Relaxed structures from a DFT study of Si on Hf's site in HfS2 (P-3m1)

They can include metastable forms and reference structures, such as a clean host or a free molecule. Learned potentials proposed many of the starting structures, and made any amorphous part.

A periodic cell (Hf17S36Si), relaxed in r2SCAN+rVV10:
54
Lattice="10.8913 0 0 5.4457 9.4321 0 0 0 11.7602" pbc="T T T"
Si 0.004 0.002 0.004
Hf 9.097 3.121 0.003
Hf 3.642 6.303 0
Hf 10.896 6.288 0.005
Hf 12.725 9.428 0.003
S 7.119 8.47 1.346
S 14.67 8.468 1.347
S 10.899 1.927 1.351
S 3.642 2.098 1.419
S 7.26 2.095 1.424
S 5.447 5.239 1.419
S 9.066 5.235 1.431
S 12.716 5.234 1.437
S 10.894 8.394 1.44
S 1.817 1.05 4.448
S 9.076 1.05 4.447
S 10.893 4.186 4.441
S 5.447 7.337 4.448
S 9.073 7.339 4.444
S 12.713 7.339 4.441
S 5.447 1.054 4.452
S 3.634 4.19 4.451
S 7.258 4.189 4.451
Hf 0 0.001 5.881
Hf 3.629 0.002 5.882
Hf 7.265 0.001 5.88
Hf 1.815 3.142 5.882
Hf 5.446 3.146 5.891
Hf 9.078 3.142 5.881
Hf 3.633 6.289 5.88
Hf 7.26 6.288 5.881
Hf 10.893 6.287 5.871
S 3.627 2.095 7.322
S 7.265 2.094 7.32
S 10.892 2.097 7.315
S 5.445 5.245 7.322
S 9.081 5.242 7.31
S 12.705 5.242 7.311
S 7.262 8.383 7.313
S 10.893 8.379 7.309
S 14.522 8.382 7.313
S 5.454 1.038 10.321
S 3.628 4.201 10.321
S 7.28 4.198 10.327
S 10.897 4.199 10.335
S 9.087 7.336 10.331
S 12.699 7.335 10.334
S 1.677 0.965 10.416
S 9.227 0.962 10.414
S 5.447 7.505 10.41
Hf 1.813 3.132 11.753
Hf 5.455 3.144 11.756
Hf 7.256 6.313 11.753
Hf 9.069 9.43 11.755

A periodic cell (Hf17S36Si, charge +2), relaxed in r2SCAN+rVV10:
54
Lattice="10.8913 0 0 5.4457 9.4321 0 0 0 11.7602" pbc="T T T"
Hf 5.479 3.182 0.077
Hf 14.555 6.388 0.143
Hf 9.063 9.374 0.135
Hf 7.362 6.39 0.219
S 10.487 0.483 1.401
S 7.298 2.088 1.369
S 3.569 2.168 1.415
S 9.182 5.09 1.428
S 12.745 5.2 1.418
S 11.008 8.352 1.424
S 5.458 5.288 1.501
S 14.339 8.591 1.571
S 7.608 8.251 1.665
S 1.827 1.076 4.442
S 5.451 1.077 4.439
S 9.081 1.081 4.446
S 3.64 4.218 4.436
S 7.271 4.223 4.444
S 10.901 4.214 4.444
S 5.456 7.366 4.446
S 12.713 7.358 4.448
S 9.095 7.355 4.468
Hf 3.64 0.03 5.889
Hf 7.261 0.027 5.884
Hf 10.902 0.031 5.88
Hf 5.453 3.176 5.872
Hf 9.081 3.176 5.884
Hf 12.721 3.171 5.878
Hf 7.27 6.317 5.891
Hf 10.905 6.308 5.894
Hf 14.533 6.311 5.877
S 3.641 2.127 7.325
S 7.261 2.125 7.315
S 10.905 2.127 7.311
S 5.452 5.267 7.325
S 9.085 5.263 7.329
S 12.723 5.26 7.325
S 7.267 8.415 7.325
S 10.903 8.412 7.325
S 14.529 8.405 7.307
S 9.087 1.023 10.145
S 5.354 1.119 10.327
S 7.231 4.268 10.325
S 3.753 4.366 10.291
S 12.765 7.312 10.332
S 1.726 1.03 10.408
S 10.923 4.088 10.367
S 9.074 7.339 10.367
S 5.481 7.495 10.459
Si 10.793 0.12 11.061
Hf 7.12 0.027 11.605
Hf 8.925 3.201 11.607
Hf 2.057 3.307 11.567
Hf 10.909 6.278 11.726

A periodic cell (Hf17S36Si, charge -2), relaxed in r2SCAN+rVV10:
54
Lattice="10.8913 0 0 5.4457 9.4321 0 0 0 11.7602" pbc="T T T"
Si 0.006 0.005 0.02
Hf 3.636 0.009 0.016
Hf 1.823 3.131 0.012
Hf 9.103 3.1 0.012
Hf 7.24 6.338 0.019
Hf 14.516 6.304 0.018
Hf 12.702 9.426 0.015
Hf 10.882 6.281 0.078
S 14.622 8.451 1.344
S 10.91 1.99 1.361
S 3.666 2.114 1.45
S 7.244 2.101 1.439
S 5.443 5.225 1.438
S 7.176 8.461 1.359
S 9.051 5.221 1.456
S 12.706 5.237 1.474
S 10.893 8.373 1.481
S 1.815 1.052 4.458
S 5.446 1.055 4.461
S 9.079 1.053 4.456
S 3.632 4.196 4.462
S 7.26 4.196 4.462
S 10.893 4.193 4.455
S 5.448 7.343 4.458
S 9.072 7.343 4.457
S 12.713 7.342 4.456
Hf 0.001 0 5.895
Hf 3.628 0.002 5.896
Hf 7.265 0.002 5.891
Hf 1.815 3.14 5.895
Hf 5.446 3.144 5.896
Hf 9.078 3.14 5.894
Hf 3.635 6.29 5.894
Hf 7.259 6.29 5.896
Hf 10.892 6.288 5.886
S 3.629 2.092 7.332
S 7.263 2.091 7.331
S 10.891 2.092 7.331
S 5.446 5.236 7.333
S 9.078 5.235 7.324
S 12.707 5.236 7.324
S 7.261 8.38 7.331
S 10.893 8.379 7.323
S 14.521 8.38 7.329
S 5.444 1.057 10.31
S 3.632 4.194 10.317
S 7.287 4.211 10.342
S 12.67 7.317 10.345
S 1.718 0.984 10.447
S 9.164 0.975 10.438
S 10.9 4.208 10.352
S 9.099 7.334 10.353
S 5.433 7.442 10.434
Hf 5.452 3.148 11.719

A periodic cell (Hf17S36Si, charge -1, atomic moments summing to 0.6 μB), relaxed in r2SCAN+rVV10:
54
Lattice="10.8913 0 0 5.4457 9.4321 0 0 0 11.7602" pbc="T T T"
Si 0.007 0.002 0.002
Hf 10.886 6.281 0.038
Hf 14.52 6.31 -0.001
S 10.903 1.972 1.343
S 7.148 8.47 1.339
S 14.642 8.46 1.333
S 3.658 2.113 1.423
S 7.247 2.103 1.417
S 5.443 5.234 1.418
S 9.053 5.23 1.43
S 12.711 5.239 1.449
S 10.893 8.384 1.447
S 1.817 1.049 4.445
S 9.078 1.049 4.442
S 5.448 1.054 4.45
S 3.635 4.191 4.45
S 7.259 4.19 4.45
S 10.894 4.188 4.442
S 5.448 7.339 4.443
S 9.072 7.341 4.443
S 12.715 7.34 4.441
Hf 0.001 0.002 5.878
Hf 3.63 0.003 5.879
Hf 7.266 0.002 5.876
Hf 1.817 3.14 5.879
Hf 5.446 3.146 5.886
Hf 9.079 3.141 5.877
Hf 3.636 6.291 5.877
Hf 7.259 6.29 5.878
Hf 10.894 6.29 5.869
S 3.629 2.095 7.317
S 7.265 2.095 7.314
S 10.893 2.096 7.312
S 5.447 5.244 7.317
S 9.08 5.242 7.304
S 12.707 5.242 7.303
S 7.262 8.385 7.31
S 10.893 8.383 7.305
S 14.523 8.384 7.31
S 5.447 1.052 10.302
S 3.628 4.201 10.304
S 7.283 4.211 10.319
S 10.897 4.205 10.331
S 9.093 7.335 10.332
S 12.68 7.324 10.327
S 1.697 0.978 10.421
S 9.187 0.973 10.411
S 5.435 7.469 10.409
Hf 9.097 3.106 11.749
Hf 5.451 3.154 11.715
Hf 3.629 0.009 11.752
Hf 1.816 3.132 11.753
Hf 7.239 6.331 11.755
Hf 12.714 9.429 11.755

A periodic cell (Hf17S36Si), relaxed in r2SCAN+rVV10:
54
Lattice="10.8913 0 0 5.4457 9.4321 0 0 0 11.7602" pbc="T T T"
Hf 7.206 0.014 0.039
Hf 9.076 3.148 0.026
Hf 5.437 3.162 0.012
Hf 10.885 6.314 0.014
Hf 14.485 6.275 0.033
Si 16.12 9.329 0.203
S 10.901 1.921 1.333
S 7.086 8.518 1.315
S 3.61 2.103 1.39
S 12.678 5.218 1.424
S 5.44 5.251 1.434
S 9.038 5.252 1.445
S 10.833 8.412 1.426
S 7.237 2.118 1.45
S 14.56 8.429 1.485
S 1.817 1.056 4.449
S 10.894 4.195 4.443
S 9.075 7.348 4.445
S 12.713 7.346 4.447
S 5.454 1.062 4.452
S 9.08 1.059 4.452
S 3.638 4.202 4.451
S 7.266 4.201 4.45
S 5.451 7.348 4.451
Hf 3.633 0.013 5.881
Hf 7.267 0.009 5.887
Hf 10.894 0.01 5.889
Hf 1.82 3.15 5.882
Hf 5.453 3.157 5.887
Hf 9.081 3.151 5.884
Hf 3.637 6.299 5.884
Hf 7.262 6.297 5.883
Hf 10.893 6.295 5.876
S 3.638 2.108 7.313
S 7.268 2.104 7.324
S 10.895 2.107 7.319
S 12.708 5.25 7.313
S 5.449 5.254 7.325
S 9.081 5.25 7.313
S 7.266 8.391 7.316
S 10.894 8.389 7.313
S 14.524 8.391 7.321
S 1.867 1.107 10.237
S 5.496 1.072 10.309
S 7.27 4.213 10.331
S 10.847 4.209 10.333
S 3.653 4.257 10.315
S 9.057 7.333 10.314
S 12.682 7.352 10.355
S 9.233 0.92 10.495
S 5.388 7.562 10.48
Hf 3.554 0.057 11.642
Hf 1.804 3.088 11.655
Hf 7.245 6.321 11.748

A periodic cell (Hf35S72Si), relaxed in r2SCAN+rVV10:
108
Lattice="10.8913 -6.2881 -5.8801 0 12.5762 -5.8801 10.8913 6.2881 5.8801" pbc="T T T"
S 10.894 -2.094 -7.32
S 9.082 1.039 -7.311
S 12.708 1.04 -7.312
S 7.266 4.193 -7.314
S 10.895 4.189 -7.31
S 14.524 4.193 -7.315
S 5.442 7.343 -7.311
S 9.077 7.338 -7.31
S 12.714 7.339 -7.31
S 16.347 7.341 -7.311
S 3.635 10.479 -7.319
S 7.257 10.482 -7.312
S 10.895 10.478 -7.315
S 14.532 10.483 -7.311
S 18.153 10.479 -7.316
Hf 9.097 -3.165 -5.883
Hf 7.27 -0.01 -5.881
Hf 10.896 -0.014 -5.879
Hf 5.449 3.144 -5.882
Hf 9.08 3.139 -5.88
Hf 12.709 3.14 -5.88
Hf 3.627 6.298 -5.881
Hf 7.261 6.291 -5.88
Hf 10.896 6.288 -5.88
Hf 14.528 6.29 -5.879
Hf 5.437 9.441 -5.878
Hf 9.076 9.434 -5.88
Hf 12.714 9.434 -5.879
Hf 16.35 9.438 -5.878
Hf 1.809 9.459 -5.882
Hf 18.186 12.572 -5.881
S 10.893 -4.365 -4.529
S 1.669 11.613 -4.527
S 20.12 11.614 -4.526
S 9.091 -1.075 -4.442
S 12.7 -1.079 -4.444
S 7.263 2.086 -4.449
S 10.895 2.091 -4.448
S 14.526 2.087 -4.449
S 5.44 5.244 -4.449
S 9.077 5.238 -4.449
S 12.713 5.238 -4.448
S 16.349 5.244 -4.449
S 3.616 8.408 -4.442
S 7.26 8.388 -4.448
S 10.895 8.388 -4.447
S 14.528 8.385 -4.446
S 18.175 8.408 -4.443
S 5.417 11.536 -4.444
S 9.072 11.534 -4.448
S 12.717 11.534 -4.448
S 16.371 11.534 -4.444
S 1.669 0.962 -1.355
S 5.416 1.042 -1.437
S 9.072 1.041 -1.435
S 12.717 1.042 -1.435
S 16.373 1.041 -1.437
S 20.121 0.963 -1.352
S 3.612 4.167 -1.438
S 7.265 4.193 -1.438
S 10.895 4.189 -1.436
S 14.526 4.191 -1.437
S 18.174 4.168 -1.439
S 5.44 7.333 -1.435
S 9.078 7.338 -1.436
S 12.712 7.338 -1.435
S 16.35 7.332 -1.434
S 7.263 10.49 -1.435
S 10.894 10.482 -1.437
S 14.526 10.49 -1.434
S 9.09 13.656 -1.438
S 12.698 13.654 -1.439
S 10.896 16.942 -1.351
Si 0.003 0.001 0.002
Hf 3.602 -0.005 -0.004
Hf 7.254 0 -0.001
Hf 10.895 -0.001 -0.002
Hf 14.535 0.001 -0.001
Hf 1.799 3.12 -0.005
Hf 5.443 3.141 -0.006
Hf 9.077 3.143 -0.005
Hf 12.713 3.142 -0.004
Hf 16.348 3.139 -0.005
Hf 3.628 6.279 -0.001
Hf 7.262 6.287 -0.004
Hf 10.895 6.288 -0.003
Hf 14.528 6.286 -0.004
Hf 5.448 9.433 -0.002
Hf 9.079 9.436 -0.003
Hf 12.71 9.437 -0.004
Hf 7.271 12.585 0
Hf 10.894 12.586 -0.005
Hf 9.09 15.748 -0.001
S 3.632 2.096 1.423
S 7.259 2.094 1.428
S 10.895 2.096 1.431
S 14.531 2.095 1.429
S 18.157 2.096 1.426
S 5.445 5.237 1.428
S 9.076 5.238 1.426
S 12.713 5.238 1.427
S 16.345 5.235 1.429
S 7.264 8.385 1.431
S 10.895 8.388 1.426
S 14.525 8.384 1.431
S 9.082 11.534 1.43
S 12.708 11.536 1.429
S 10.895 14.675 1.426

A periodic cell (Hf35S72Si, charge +2), relaxed in r2SCAN+rVV10:
108
Lattice="10.8913 -6.2881 -5.8801 0 12.5762 -5.8801 10.8913 6.2881 5.8801" pbc="T T T"
S 10.414 6.826 -10.405
S 9.075 1.008 -7.289
S 12.716 1.018 -7.289
S 7.274 4.168 -7.303
S 10.894 4.176 -7.305
S 14.536 4.182 -7.288
S 5.471 7.328 -7.329
S 9.09 7.324 -7.298
S 12.708 7.321 -7.307
S 16.353 7.33 -7.301
S 3.626 10.486 -7.259
S 7.274 10.456 -7.328
S 10.894 10.462 -7.322
S 14.507 10.471 -7.326
S 18.167 10.465 -7.302
S 10.888 -2.237 -7.224
Hf 10.892 -0.025 -5.877
Hf 9.088 3.134 -5.869
Hf 12.701 3.144 -5.88
Hf 5.436 3.158 -5.878
Hf 16.363 3.168 -5.865
Hf 7.269 6.269 -5.871
Hf 10.894 6.277 -5.858
Hf 14.518 6.285 -5.872
Hf 5.485 9.401 -5.876
Hf 9.088 9.422 -5.867
Hf 12.695 9.415 -5.877
Hf 16.305 9.419 -5.9
Hf 7.232 0.04 -5.833
Hf 14.578 0.077 -5.831
Hf 18.16 6.285 -5.843
Hf 19.946 9.397 -5.812
Hf 1.905 9.491 -5.69
Hf 3.651 12.475 -5.708
S 9.073 -1.165 -4.472
S 12.729 -1.12 -4.471
S 5.453 5.226 -4.453
S 9.086 11.525 -4.454
S 16.312 11.539 -4.475
S 10.899 2.049 -4.442
S 7.267 2.08 -4.423
S 14.53 2.108 -4.418
S 9.083 5.217 -4.434
S 12.716 5.225 -4.436
S 16.351 5.257 -4.424
S 3.716 8.318 -4.407
S 7.284 8.363 -4.436
S 10.899 8.373 -4.431
S 14.525 8.386 -4.442
S 18.145 8.438 -4.406
S 5.549 11.49 -4.412
S 12.699 11.523 -4.448
S 19.794 11.696 -4.31
S 2.092 11.389 -4.244
S 19.926 1.012 -1.626
S 9.089 1.048 -1.452
S 12.687 1.056 -1.451
S 16.264 1.081 -1.484
S 3.731 4.239 -1.507
S 18.096 4.191 -1.479
S 5.416 1.03 -1.388
S 7.258 4.191 -1.431
S 10.888 4.198 -1.45
S 14.499 4.205 -1.439
S 5.455 7.346 -1.42
S 12.712 7.343 -1.442
S 16.352 7.313 -1.42
S 9.073 7.356 -1.436
S 7.273 10.517 -1.419
S 10.894 10.52 -1.427
S 14.536 10.466 -1.448
S 9.096 13.698 -1.393
S 12.711 13.692 -1.387
S 1.709 1.012 -1.34
S 10.881 16.928 -1.3
Hf 2.059 3.28 -0.163
Hf 17.983 -0.003 -0.098
Hf 19.765 3.173 -0.12
Hf 7.262 -0.022 -0.045
Hf 10.868 -0.013 -0.013
Hf 14.444 -0.011 -0.024
Hf 5.541 3.108 0.038
Hf 9.099 3.142 -0.013
Hf 12.674 3.153 -0.002
Hf 16.233 3.153 0.025
Hf 7.284 6.296 0.013
Hf 10.889 6.305 -0.017
Hf 14.504 6.303 0.01
Hf 12.709 9.445 -0.014
Hf 9.098 9.453 0.006
Hf 10.936 12.603 0.027
Hf 14.524 12.59 -0.037
S 3.581 2.141 1.414
S 7.289 2.073 1.446
S 10.885 2.09 1.434
S 14.489 2.082 1.439
S 18.123 2.079 1.367
S 5.467 5.239 1.443
S 9.09 5.234 1.423
S 12.692 5.244 1.432
S 16.32 5.23 1.447
S 7.276 8.395 1.436
S 10.902 8.393 1.426
S 14.515 8.39 1.437
S 9.091 11.545 1.448
S 12.728 11.536 1.435
S 10.876 14.703 1.481
Si 10.763 6.403 5.149

A periodic cell (Hf35S72Si, charge -2), relaxed in r2SCAN+rVV10:
108
Lattice="10.8913 -6.2881 -5.8801 0 12.5762 -5.8801 10.8913 6.2881 5.8801" pbc="T T T"
S 10.892 -2.078 -7.324
S 9.081 1.043 -7.308
S 12.702 1.044 -7.308
S 7.262 4.194 -7.314
S 10.891 4.187 -7.313
S 14.522 4.194 -7.314
S 5.443 7.346 -7.304
S 9.075 7.337 -7.311
S 12.709 7.338 -7.311
S 16.341 7.345 -7.303
S 3.645 10.472 -7.322
S 7.254 10.479 -7.303
S 10.892 10.479 -7.312
S 14.529 10.48 -7.303
S 18.139 10.473 -7.321
Hf 9.1 -3.183 -5.881
Hf 7.278 -0.027 -5.881
Hf 10.892 -0.029 -5.857
Hf 5.446 3.145 -5.879
Hf 9.075 3.133 -5.88
Hf 12.709 3.134 -5.88
Hf 3.615 6.317 -5.877
Hf 7.251 6.293 -5.878
Hf 10.892 6.286 -5.886
Hf 14.533 6.293 -5.878
Hf 18.169 6.316 -5.878
Hf 5.418 9.45 -5.852
Hf 9.068 9.437 -5.877
Hf 12.716 9.437 -5.877
Hf 16.365 9.449 -5.852
Hf 1.792 9.473 -5.879
S 10.892 -4.278 -4.529
S 7.261 2.096 -4.451
S 14.522 2.096 -4.451
S 9.077 5.24 -4.453
S 12.707 5.24 -4.452
S 10.892 8.382 -4.452
S 9.074 11.531 -4.452
S 12.71 11.531 -4.452
S 1.737 11.572 -4.529
S 20.047 11.572 -4.53
S 9.077 -1.045 -4.435
S 12.707 -1.044 -4.435
S 10.892 2.106 -4.444
S 5.446 5.241 -4.449
S 16.338 5.241 -4.449
S 3.632 8.385 -4.431
S 7.267 8.382 -4.442
S 14.515 8.381 -4.441
S 18.151 8.384 -4.431
S 5.446 11.531 -4.431
S 16.338 11.531 -4.432
S 5.446 1.047 -1.447
S 9.074 1.047 -1.427
S 12.71 1.047 -1.427
S 16.338 1.048 -1.447
S 3.633 4.194 -1.448
S 7.268 4.197 -1.437
S 10.892 4.197 -1.427
S 14.517 4.196 -1.437
S 18.152 4.194 -1.448
S 5.446 7.337 -1.43
S 9.077 7.338 -1.427
S 12.707 7.338 -1.426
S 16.338 7.337 -1.429
S 7.261 10.482 -1.428
S 10.892 10.472 -1.435
S 14.523 10.482 -1.428
S 9.077 13.622 -1.444
S 12.707 13.622 -1.444
S 10.892 16.855 -1.351
S 1.737 1.006 -1.349
S 20.047 1.006 -1.35
Si 0.002 0.002 0.001
Hf 3.583 0 0.001
Hf 7.228 0 0.001
Hf 10.892 0.001 0.001
Hf 14.556 0.002 0.001
Hf 18.2 0.001 0.001
Hf 1.792 3.106 -0.001
Hf 5.419 3.128 -0.027
Hf 9.068 3.141 -0.001
Hf 12.716 3.141 -0.001
Hf 16.366 3.128 -0.027
Hf 3.615 6.262 -0.001
Hf 7.251 6.285 0
Hf 10.892 6.292 0.008
Hf 14.533 6.285 0
Hf 5.446 9.433 0.001
Hf 9.075 9.444 0.001
Hf 12.709 9.445 0.001
Hf 10.892 12.607 -0.022
Hf 9.1 15.761 0.002
S 3.645 2.105 1.442
S 7.254 2.098 1.424
S 10.892 2.099 1.433
S 14.529 2.099 1.425
S 18.139 2.105 1.443
S 5.443 5.233 1.425
S 9.075 5.24 1.433
S 12.709 5.241 1.433
S 16.34 5.233 1.425
S 7.262 8.384 1.436
S 10.892 8.391 1.435
S 14.521 8.384 1.436
S 9.082 11.534 1.429
S 12.703 11.534 1.429
S 10.892 14.656 1.445

A periodic cell (Hf35S72Si, charge -1, atomic moments summing to 0.6 μB), relaxed in r2SCAN+rVV10:
108
Lattice="10.8913 -6.2881 -5.8801 0 12.5762 -5.8801 10.8913 6.2881 5.8801" pbc="T T T"
S 10.891 -2.088 -7.322
S 9.08 1.043 -7.311
S 12.702 1.042 -7.31
S 7.262 4.195 -7.315
S 10.891 4.191 -7.315
S 14.519 4.195 -7.315
S 5.441 7.346 -7.307
S 9.075 7.338 -7.314
S 12.706 7.338 -7.313
S 16.34 7.346 -7.307
S 3.635 10.479 -7.32
S 7.252 10.481 -7.308
S 10.891 10.479 -7.314
S 14.529 10.48 -7.308
S 18.148 10.479 -7.32
Hf 7.273 -0.019 -5.883
Hf 10.89 -0.023 -5.868
Hf 5.445 3.145 -5.882
Hf 9.078 3.139 -5.881
Hf 12.703 3.139 -5.882
Hf 3.618 6.309 -5.88
Hf 7.256 6.294 -5.88
Hf 10.89 6.287 -5.885
Hf 14.524 6.294 -5.88
Hf 5.423 9.447 -5.865
Hf 9.068 9.434 -5.88
Hf 12.712 9.434 -5.88
Hf 16.358 9.447 -5.866
S 10.89 -4.323 -4.53
S 7.262 2.093 -4.453
S 14.52 2.092 -4.453
S 5.442 5.245 -4.452
S 9.075 5.24 -4.45
S 12.705 5.24 -4.451
S 16.339 5.245 -4.452
S 10.89 8.385 -4.451
S 9.069 11.532 -4.453
S 12.712 11.532 -4.452
S 1.697 11.596 -4.53
S 20.085 11.597 -4.53
S 9.08 -1.06 -4.44
S 12.701 -1.061 -4.441
S 10.891 2.097 -4.447
S 3.621 8.397 -4.438
S 7.259 8.386 -4.445
S 14.523 8.386 -4.446
S 18.162 8.398 -4.438
S 5.428 11.535 -4.439
S 16.354 11.535 -4.438
S 1.697 0.982 -1.354
S 5.428 1.045 -1.445
S 9.069 1.047 -1.431
S 12.712 1.047 -1.43
S 16.353 1.044 -1.445
S 20.084 0.984 -1.353
S 3.62 4.181 -1.445
S 7.259 4.192 -1.437
S 10.891 4.195 -1.433
S 14.522 4.193 -1.438
S 18.16 4.183 -1.445
S 5.442 7.334 -1.432
S 9.076 7.339 -1.433
S 12.707 7.339 -1.433
S 16.34 7.334 -1.431
S 7.262 10.487 -1.43
S 10.891 10.482 -1.437
S 14.52 10.486 -1.431
S 9.081 13.64 -1.442
S 12.701 13.638 -1.443
S 10.892 16.902 -1.354
Si 0.003 0.001 0
Hf 3.589 0.002 -0.003
Hf 7.236 0.002 -0.002
Hf 10.891 0.001 -0.001
Hf 14.546 0.001 -0.001
Hf 18.194 0.002 -0.002
Hf 1.794 3.11 -0.003
Hf 5.423 3.132 -0.017
Hf 9.07 3.145 -0.003
Hf 12.713 3.145 -0.003
Hf 16.358 3.132 -0.018
Hf 19.987 3.111 -0.004
Hf 3.618 6.269 -0.003
Hf 7.257 6.285 -0.003
Hf 10.891 6.292 0.002
Hf 14.525 6.285 -0.003
Hf 5.445 9.434 -0.002
Hf 9.078 9.44 -0.002
Hf 12.704 9.44 -0.002
Hf 7.272 12.598 0
Hf 10.891 12.602 -0.015
Hf 9.097 15.757 0
Hf 12.686 15.755 -0.002
S 3.634 2.1 1.437
S 7.253 2.099 1.424
S 10.891 2.1 1.43
S 14.529 2.098 1.425
S 18.147 2.101 1.437
S 5.442 5.233 1.424
S 9.075 5.241 1.43
S 12.707 5.241 1.431
S 16.34 5.233 1.424
S 7.262 8.384 1.431
S 10.89 8.388 1.432
S 14.519 8.384 1.431
S 9.08 11.536 1.427
S 12.701 11.536 1.427
S 10.891 14.667 1.438

A periodic cell (Hf17S36Si), relaxed in r2SCAN+rVV10:
54
Lattice="10.8913 0 0 5.4457 9.4321 0 0 0 11.7602" pbc="T T T"
Hf 5.449 3.132 0.002
Hf 14.465 6.229 0.041
Hf 10.889 6.253 0.02
Hf 7.306 6.243 0.057
Si 5.438 9.089 0.56
S 10.888 1.778 1.202
S 3.609 2.092 1.383
S 7.283 2.098 1.387
S 9.083 5.14 1.404
S 12.699 5.15 1.404
S 5.441 5.219 1.439
S 10.888 8.376 1.391
S 7.25 8.386 1.535
S 14.528 8.381 1.537
S 1.81 1.039 4.447
S 5.444 1.04 4.439
S 9.079 1.038 4.445
S 3.626 4.186 4.435
S 7.263 4.186 4.436
S 10.889 4.176 4.434
S 5.445 7.328 4.446
S 9.075 7.324 4.439
S 12.706 7.325 4.438
Hf 1.813 3.133 5.874
Hf 5.444 3.142 5.865
Hf 9.074 3.131 5.872
Hf 3.629 6.277 5.872
Hf 7.259 6.278 5.874
Hf 10.891 6.274 5.87
Hf 5.443 9.42 5.889
Hf 9.074 9.423 5.875
Hf 12.706 9.423 5.875
S 3.635 2.09 7.3
S 7.252 2.09 7.3
S 10.889 2.088 7.309
S 5.444 5.235 7.312
S 9.075 5.229 7.304
S 12.705 5.23 7.306
S 7.262 8.368 7.31
S 10.891 8.37 7.306
S 14.516 8.367 7.31
S 1.95 1.028 10.22
S 8.948 1.02 10.23
S 5.449 1.057 10.291
S 3.679 4.246 10.288
S 7.215 4.25 10.294
S 10.892 4.176 10.277
S 9.063 7.289 10.34
S 12.716 7.294 10.337
S 5.446 7.71 10.616
Hf 1.838 3.011 11.559
Hf 9.054 3.014 11.56
Hf 3.634 0.02 11.671
Hf 7.269 0.018 11.681

A periodic cell (Hf17S36Si, charge +2), relaxed in r2SCAN+rVV10:
54
Lattice="10.8913 0 0 5.4457 9.4321 0 0 0 11.7602" pbc="T T T"
Hf 10.976 6.392 0.005
Hf 12.737 3.326 0.081
Hf 5.373 3.159 0.155
Hf 9.142 3.282 0.455
Si 0.415 0.298 0.593
S 14.866 8.727 0.817
S 5.449 5.325 1.368
S 12.86 5.412 1.378
S 10.946 8.537 1.381
S 3.596 2.085 1.477
S 7.216 2.085 1.546
S 9.087 5.447 1.535
S 7.259 8.407 1.547
S 11.004 2.12 1.699
S 5.396 0.984 4.41
S 9.052 0.994 4.428
S 3.568 4.154 4.412
S 7.23 4.158 4.415
S 10.868 4.157 4.44
S 5.406 7.296 4.437
S 9.053 7.294 4.449
S 12.669 7.277 4.424
S 1.788 1.008 4.46
Hf 5.391 3.095 5.81
Hf 12.669 9.375 5.838
Hf 9.043 3.1 5.855
Hf 12.673 3.105 5.892
Hf 7.226 6.242 5.872
Hf 10.862 6.242 5.895
Hf 14.484 6.237 5.87
Hf 9.049 9.387 5.888
Hf 16.305 9.386 5.889
S 7.197 2.047 7.236
S 3.602 2.057 7.309
S 10.848 2.06 7.315
S 5.409 5.167 7.277
S 9.038 5.186 7.315
S 12.676 5.199 7.33
S 7.232 8.338 7.313
S 10.87 8.343 7.315
S 14.479 8.341 7.306
S 5.691 6.911 10.056
S 8.501 1.974 10.159
S 5.314 1.141 10.289
S 7.393 3.764 10.27
S 3.625 4.098 10.3
S 9.108 7.376 10.333
S 12.714 7.458 10.276
S 10.847 4.224 10.511
S 1.423 0.946 10.585
Hf 3.805 6.356 11.449
Hf 7.205 0.169 11.622
Hf 3.655 0.037 11.722
Hf 7.283 6.406 11.758

A periodic cell (Hf17S36Si, charge +2), relaxed in HSE06:
54
Lattice="10.8913 0 0 5.4457 9.4321 0 0 0 11.7602" pbc="T T T"
Hf 5.481 3.184 0.076
Hf 14.554 6.395 0.147
Hf 9.064 9.374 0.138
Hf 7.364 6.393 0.223
S 10.477 0.503 1.387
S 7.294 2.078 1.363
S 3.564 2.174 1.408
S 9.186 5.085 1.427
S 12.743 5.2 1.416
S 11.007 8.347 1.423
S 5.455 5.29 1.498
S 14.338 8.612 1.563
S 7.601 8.259 1.665
S 1.831 1.079 4.445
S 5.452 1.079 4.446
S 9.085 1.081 4.447
S 3.643 4.215 4.437
S 7.269 4.22 4.449
S 10.904 4.213 4.446
S 5.457 7.357 4.452
S 9.091 7.356 4.472
S 12.718 7.357 4.45
Hf 0.015 0.028 5.877
Hf 3.641 0.032 5.891
Hf 7.264 0.026 5.881
Hf 1.833 3.173 5.878
Hf 5.451 3.175 5.878
Hf 9.084 3.176 5.883
Hf 3.642 6.303 5.881
Hf 7.27 6.31 5.895
Hf 10.907 6.306 5.894
S 3.641 2.128 7.326
S 7.265 2.124 7.313
S 10.906 2.125 7.308
S 5.453 5.264 7.327
S 9.089 5.261 7.327
S 12.721 5.259 7.326
S 7.27 8.412 7.321
S 10.905 8.41 7.319
S 14.533 8.404 7.303
S 9.09 1.014 10.146
S 5.342 1.129 10.324
S 7.228 4.277 10.329
S 3.768 4.379 10.29
S 12.766 7.303 10.33
S 1.712 1.026 10.42
S 10.921 4.081 10.373
S 9.074 7.341 10.371
S 5.481 7.496 10.465
Si 10.788 0.112 11.063
Hf 7.108 0.022 11.592
Hf 8.919 3.198 11.607
Hf 2.069 3.319 11.557
Hf 10.91 6.274 11.727
